Orthorhombic LuAuSnS3 from first principles

LuAuSnS3 was built from YAuSnS3 (Cmcm) by replacing Y by Lu.

r2SCAN: meta-GGA DFT (VASP), gave the structure
HSE06: hybrid DFT (VASP), at the r2SCAN geometry
PBEsol: plane-wave DFT (VASP), relaxed for itself
PET-OMat-S: machine-learned potential, relaxed for itself

Computing times, on virtual CPUs of a shared Intel Xeon server
Method | k-points | One run
r2SCAN (VASP) | 7×7×3 | not given
r2SCAN (GPAW) | 7×7×3 | 17 min on 8 CPUs
PBEsol (VASP) | 7×7×3 | not given
TPSS (VASP) | 7×7×3 | not given
MGGAC (VASP) | 7×7×3 | not given
HSE06 (VASP) | 4×4×2 | not given
PET-OMat-S | n/a | under 1 s on 1 CPU
One run is the wall time to compute the 12-atom cell from scratch, at fixed geometry with those k-points, plus any analysis of its bands, orbitals and charges, which differs between methods.

The formation energy's elemental references include the S8 molecule.

Band gap (eV): r2SCAN gives 0.95, HSE06 gives 1.29, PBEsol gives 0.53
Formation energy (eV/atom): r2SCAN gives −1.145, PBEsol gives −1.011, PET-OMat-S gives −1.022
Volume per atom (Å³): r2SCAN gives 23.63, PBEsol gives 22.75, PET-OMat-S gives 24.23
Bulk modulus (GPa): PET-OMat-S gives 43
Harmonic-mean electron mass (m_e): r2SCAN gives 0.367, PBEsol gives 0.315
Harmonic-mean hole mass (m_e): r2SCAN gives 0.36, PBEsol gives 0.36

In r2SCAN the gap is indirect; the valence edge is mainly S p and Au d.

At 0 K, PET-OMat-S finds a vibration that is very soft or unstable.

The crystal is orthorhombic (Cmcm). Its primitive cell in POSCAR format:
LuAuSnS3
1.0
6.2271 3.8585 0
-7.3254 -0.0563 0
0 0 10.1563
S Lu Sn Au
6 2 2 2
Direct
0.9409 0.0591 0.25
0.0591 0.9409 0.75
0.629 0.371 0.0231
0.371 0.629 0.9769
0.371 0.629 0.5231
0.629 0.371 0.4769
0 0 0
0 0 0.5
0.3108 0.6892 0.25
0.6892 0.3108 0.75
0.6546 0.3454 0.25
0.3454 0.6546 0.75

Lu has 6 S at 2.67 to 2.70 Å.